Relaxed structures: Ag2F

One point defect at a time was put into Ag2F: F vacancy; Ag vacancy; F interstitial. The perfect cell has 27 atoms. Its lattice was held, and the atoms relaxed.

A neutral F vacancy in Ag2F (P-3m1), 27-atom cell, relaxed in PBE (VASP):
{"group": "R-3m", "cell": {"a": 9.135, "c": 17.336}, "sites": [["Ag", "18h", 0.1084, 0.2168, 0.103], ["Ag", "18h", 0.1101, 0.5551, 0.4363], ["Ag", "18h", 0.1104, 0.2208, 0.4359], ["F", "6c", 0, 0, 0.3315], ["F", "18f", 0, 0.3266, 0]]}

A neutral Ag vacancy in Ag2F (P-3m1), 27-atom cell, relaxed in PBE (VASP):
{"group": "R3m", "cell": {"a": 9.135, "c": 17.336}, "sites": [["Ag", "3a", 0, 0, 0.2152], ["Ag", "3a", 0, 0, 0.8796], ["Ag", "9b", 0.1097, 0.5548, 0.3409], ["Ag", "9b", 0.1107, 0.2215, 0.344], ["Ag", "9b", 0.1109, 0.2218, 0.0079], ["Ag", "18c", 0.0059, 0.3388, 0.2127], ["F", "9b", 0.2169, 0.4338, 0.1105], ["F", "9b", 0.2183, 0.1092, 0.7754], ["F", "9b", 0.221, 0.1105, 0.1151]]}

A neutral F interstitial in Ag2F (P-3m1), 27-atom cell, relaxed in PBE (VASP):
{"group": "R-3m", "cell": {"a": 9.135, "c": 17.336}, "sites": [["Ag", "18h", 0.08, 0.54, 0.5981], ["Ag", "18h", 0.1091, 0.2182, 0.2696], ["Ag", "18h", 0.1098, 0.2196, 0.6018], ["F", "3a", 0, 0, 0], ["F", "3b", 0, 0, 0.5], ["F", "6c", 0, 0, 0.1596], ["F", "18g", 0, 0.3224, 0.5]]}
